Relaxed structures: MgCu3Zn9

One point defect at a time was put into MgCu3Zn9: Zn vacancy (12-fold site); Zn vacancy (14-fold site); Mg-on-Zn antisite (14-fold site). The perfect cell has 26 atoms. Its lattice was held, and the atoms relaxed.

MgCu3Zn9 (P-1), relaxed in r2SCAN+D3(BJ):
{"group": "P-1", "cell": {"a": 4.935, "b": 6.436, "c": 6.53, "alpha": 82.08, "beta": 67.82, "gamma": 68.6}, "sites": [["Cu", "1b", 0, 0, 0.5], ["Cu", "1c", 0, 0.5, 0], ["Cu", "1f", 0.5, 0, 0.5], ["Mg", "1a", 0, 0, 0], ["Zn", "1e", 0.5, 0.5, 0], ["Zn", "2i", 0.0129, 0.3444, 0.6496], ["Zn", "2i", 0.2797, 0.2159, 0.2194], ["Zn", "2i", 0.3356, 0.6554, 0.6493], ["Zn", "2i", 0.4998, 0.2156, 0.7808]]}

A neutral Zn vacancy (12-fold site) in MgCu3Zn9 (P-1), 26-atom cell, relaxed in r2SCAN:
25
Lattice="-2.6586 -0.0011 -6.0114 -2.4913 6.0942 0.0165 7.3139 0.0018 -6.0761" pbc="T T T"
Zn 2.18 3.912 -10.031
Cu 1.035 6.06 -9.081
Zn 2.371 2.093 -8.105
Zn -0.212 3.976 -8.068
Zn 4.817 1.289 -7.379
Zn 2.328 4.738 -7.377
Zn -0.21 1.376 -7.329
Zn -2.718 4.876 -7.133
Cu 3.573 3.009 -6.053
Mg -2.646 0.017 -5.992
Cu -3.884 3.04 -5.988
Cu -1.441 3.103 -6.01
Cu 1.059 3.095 -6.026
Mg -0.163 6.085 -6.002
Zn -0.116 1.316 -4.767
Zn 4.891 1.322 -4.765
Zn 2.375 4.745 -4.747
Zn 2.298 2.138 -3.961
Zn -0.358 4.007 -3.963
Zn -2.608 2.181 -3.946
Zn -3.773 5.961 -3.143
Cu 1.144 0.03 -3.004
Zn 1.14 6.064 -3.031
Zn -0.032 2.157 -2.073
Zn -2.414 3.978 -2.039

A neutral Zn vacancy (12-fold site) in MgCu3Zn9 (P-1), 26-atom cell, relaxed in PBEsol:
25
Lattice="-2.6515 -0.0014 -5.9838 -2.4842 6.0709 0.0165 7.2947 0.0024 -6.0483" pbc="T T T"
Zn 2.174 3.892 -9.984
Cu 1.034 6.04 -9.042
Zn 2.357 2.08 -8.066
Zn -0.213 3.966 -8.033
Zn 4.808 1.286 -7.354
Zn -0.211 1.38 -7.302
Zn 2.322 4.722 -7.345
Zn -2.712 4.873 -7.075
Mg -2.641 0.016 -5.962
Cu -3.874 3.027 -5.963
Cu 3.564 2.997 -6.03
Cu -1.435 3.096 -5.978
Cu 1.056 3.085 -5.999
Mg -0.166 6.053 -5.966
Zn -0.114 1.305 -4.751
Zn 4.874 1.313 -4.748
Zn 2.371 4.729 -4.727
Zn 2.293 2.13 -3.948
Zn -2.606 2.177 -3.929
Zn -0.344 3.987 -3.934
Zn -3.761 5.929 -3.14
Cu 1.144 0.029 -2.99
Zn 1.138 6.039 -3.011
Zn -0.028 2.146 -2.061
Zn -2.406 3.966 -2.033

A neutral Zn vacancy (12-fold site) in MgCu3Zn9 (P-1), 26-atom cell, relaxed in r2SCAN+D3(BJ):
25
Lattice="-2.6288 -0.0007 -5.9745 -2.4666 6.0467 0.0174 7.2418 0.0011 -6.043" pbc="T T T"
Zn 2.159 3.878 -9.967
Cu 1.026 6.013 -9.024
Zn 2.347 2.078 -8.061
Zn -0.215 3.945 -8.023
Zn 4.778 1.274 -7.334
Zn -0.212 1.372 -7.294
Zn 2.311 4.705 -7.332
Zn -2.687 4.861 -7.063
Mg -2.621 0.014 -5.954
Cu 3.539 2.983 -6.019
Cu -1.424 3.086 -5.968
Cu 1.051 3.068 -5.992
Mg -0.156 6.039 -5.967
Cu -3.842 3.026 -5.942
Zn -0.113 1.282 -4.759
Zn 4.843 1.308 -4.741
Zn 2.348 4.715 -4.726
Zn 2.277 2.123 -3.937
Zn -2.571 2.164 -3.914
Zn -0.335 3.973 -3.937
Zn -3.735 5.907 -3.133
Cu 1.133 0.024 -2.994
Zn 1.129 6.016 -3.009
Zn -0.041 2.143 -2.066
Zn -2.387 3.944 -2.028

A neutral Zn vacancy (14-fold site) in MgCu3Zn9 (P-1), 26-atom cell, relaxed in r2SCAN:
25
Lattice="-2.6586 -0.0011 -6.0114 -2.4913 6.0942 0.0165 7.3139 0.0018 -6.0761" pbc="T T T"
Zn 2.2 3.967 -10.017
Zn 5.953 0.034 -9.114
Cu 0.99 6.071 -8.982
Zn 2.366 2.118 -8.116
Zn -0.16 3.938 -8.11
Zn 2.319 4.717 -7.356
Zn -0.255 1.316 -7.313
Zn 4.804 1.263 -7.285
Zn -2.736 4.757 -7.334
Cu 3.58 3.001 -6.055
Cu 1.082 3.049 -6.039
Cu -1.42 3.077 -6.044
Mg -0.166 6.087 -6.029
Mg -2.643 0.146 -5.887
Zn 2.427 4.795 -4.776
Zn -0.151 1.383 -4.714
Zn 4.98 1.407 -4.665
Zn -2.652 4.761 -4.75
Zn 2.323 2.128 -3.988
Zn -0.191 3.948 -3.981
Cu -1.34 6.066 -3.051
Zn 1.159 6.086 -3.039
Zn -0.042 2.116 -2.077
Zn -2.515 3.913 -2.104
Cu -1.25 3.049 -0.022

A neutral Zn vacancy (14-fold site) in MgCu3Zn9 (P-1), 26-atom cell, relaxed in PBEsol:
25
Lattice="-2.6515 -0.0014 -5.9838 -2.4842 6.0709 0.0165 7.2947 0.0024 -6.0483" pbc="T T T"
Zn 2.196 3.956 -9.973
Zn 5.934 0.04 -9.076
Cu 0.986 6.045 -8.942
Zn 2.361 2.11 -8.079
Zn -0.163 3.925 -8.071
Zn -0.249 1.313 -7.284
Zn 4.787 1.261 -7.255
Zn -2.727 4.745 -7.293
Zn 2.314 4.703 -7.323
Cu 1.08 3.038 -6.013
Cu 3.572 2.992 -6.026
Cu -1.417 3.059 -6.016
Mg -0.165 6.061 -6.002
Mg -2.635 0.153 -5.857
Zn 2.419 4.777 -4.755
Zn -0.146 1.372 -4.696
Zn -2.642 4.734 -4.718
Zn 4.966 1.401 -4.644
Zn 2.319 2.117 -3.97
Zn -0.19 3.932 -3.962
Cu -1.338 6.043 -3.032
Zn 1.154 6.062 -3.028
Zn -0.042 2.106 -2.068
Zn -2.509 3.897 -2.095
Cu -1.245 3.036 -0.023

A neutral Zn vacancy (14-fold site) in MgCu3Zn9 (P-1), 26-atom cell, relaxed in r2SCAN+D3(BJ):
25
Lattice="-2.6288 -0.0007 -5.9745 -2.4666 6.0467 0.0174 7.2418 0.0011 -6.043" pbc="T T T"
Zn 2.184 3.936 -9.949
Zn 5.891 0.041 -9.065
Cu 0.982 6.027 -8.924
Zn 2.339 2.105 -8.068
Zn -0.163 3.908 -8.061
Zn -0.246 1.303 -7.263
Zn -2.703 4.725 -7.288
Zn 2.304 4.685 -7.312
Zn 4.759 1.246 -7.234
Cu 1.072 3.029 -6
Cu 3.548 2.98 -6.017
Cu -1.407 3.05 -5.998
Mg -0.161 6.042 -5.99
Mg -2.612 0.113 -5.877
Zn 2.402 4.768 -4.753
Zn -0.151 1.369 -4.687
Zn -2.624 4.737 -4.724
Zn 4.942 1.394 -4.641
Zn 2.305 2.117 -3.959
Zn -0.182 3.918 -3.951
Cu -1.331 6.022 -3.024
Zn 1.146 6.044 -3.024
Zn -0.043 2.104 -2.064
Zn -2.492 3.845 -2.129
Cu -1.239 3.033 -0.02

A neutral Mg-on-Zn antisite (14-fold site) in MgCu3Zn9 (P-1), 26-atom cell, relaxed in r2SCAN:
26
Lattice="-2.6586 -0.0011 -6.0114 -2.4913 6.0942 0.0165 7.3139 0.0018 -6.0761" pbc="T T T"
Zn 2.174 3.947 -10.005
Mg 4.678 2.235 -9.913
Zn 3.497 6.071 -9.067
Cu 0.999 6.06 -9.034
Zn 2.32 2.102 -8.121
Zn -0.15 3.946 -8.118
Zn -2.708 4.742 -7.353
Zn 2.28 4.72 -7.35
Zn -0.22 1.334 -7.347
Zn 4.776 1.283 -7.302
Cu 1.087 3.03 -6.055
Cu 3.565 3.015 -6.051
Cu -1.408 3.061 -6.062
Mg -2.655 0.047 -5.973
Mg -0.161 6.085 -6.041
Zn -2.603 4.82 -4.78
Zn -0.108 1.341 -4.739
Zn 4.866 1.332 -4.741
Zn 2.38 4.739 -4.747
Zn 2.32 2.116 -3.983
Zn -0.168 3.954 -3.991
Cu -1.318 6.091 -3.033
Zn 1.161 6.073 -3.035
Zn -0.032 2.126 -2.091
Zn -2.505 4.107 -1.912
Cu -1.249 3.045 -0.003

A neutral Mg-on-Zn antisite (14-fold site) in MgCu3Zn9 (P-1), 26-atom cell, relaxed in PBEsol:
26
Lattice="-2.6515 -0.0014 -5.9838 -2.4842 6.0709 0.0165 7.2947 0.0024 -6.0483" pbc="T T T"
Zn 2.17 3.935 -9.962
Mg 4.667 2.23 -9.864
Cu 0.997 6.038 -8.992
Zn 3.488 6.048 -9.027
Zn 2.312 2.092 -8.082
Zn -0.152 3.932 -8.08
Zn -0.219 1.324 -7.311
Zn 4.765 1.272 -7.267
Zn -2.701 4.721 -7.323
Zn 2.274 4.702 -7.317
Cu -1.404 3.049 -6.034
Cu 1.084 3.018 -6.026
Cu 3.556 3.001 -6.023
Mg -0.16 6.062 -6.013
Mg -2.648 0.049 -5.944
Zn -2.597 4.805 -4.764
Zn -0.107 1.336 -4.717
Zn 4.854 1.326 -4.718
Zn 2.375 4.724 -4.727
Zn 2.317 2.108 -3.964
Zn -0.164 3.943 -3.974
Zn 1.159 6.05 -3.02
Cu -1.314 6.067 -3.021
Zn -0.03 2.115 -2.081
Zn -2.502 4.098 -1.897
Cu -1.245 3.03 -0.004

A neutral Mg-on-Zn antisite (14-fold site) in MgCu3Zn9 (P-1), 26-atom cell, relaxed in r2SCAN+D3(BJ):
26
Lattice="-2.6288 -0.0007 -5.9745 -2.4666 6.0467 0.0174 7.2418 0.0011 -6.043" pbc="T T T"
Mg 4.636 2.214 -9.859
Zn 2.158 3.915 -9.943
Cu 0.992 6.016 -8.981
Zn 3.464 6.024 -9.015
Zn 2.295 2.09 -8.077
Zn -0.151 3.915 -8.071
Zn -0.214 1.317 -7.297
Zn 4.732 1.272 -7.263
Zn -2.675 4.711 -7.302
Zn 2.259 4.691 -7.303
Cu -1.392 3.035 -6.022
Cu 1.078 3.007 -6.018
Cu 3.531 2.993 -6.017
Mg -0.157 6.041 -6.003
Mg -2.626 0.041 -5.941
Zn -2.576 4.783 -4.75
Zn -0.105 1.325 -4.713
Zn 4.817 1.316 -4.72
Zn 2.357 4.71 -4.724
Zn 2.303 2.104 -3.955
Zn -0.158 3.921 -3.962
Cu -1.305 6.042 -3.013
Zn 1.15 6.027 -3.017
Zn -0.032 2.113 -2.081
Zn -2.48 4.064 -1.91
Cu -1.236 3.02 -0.001
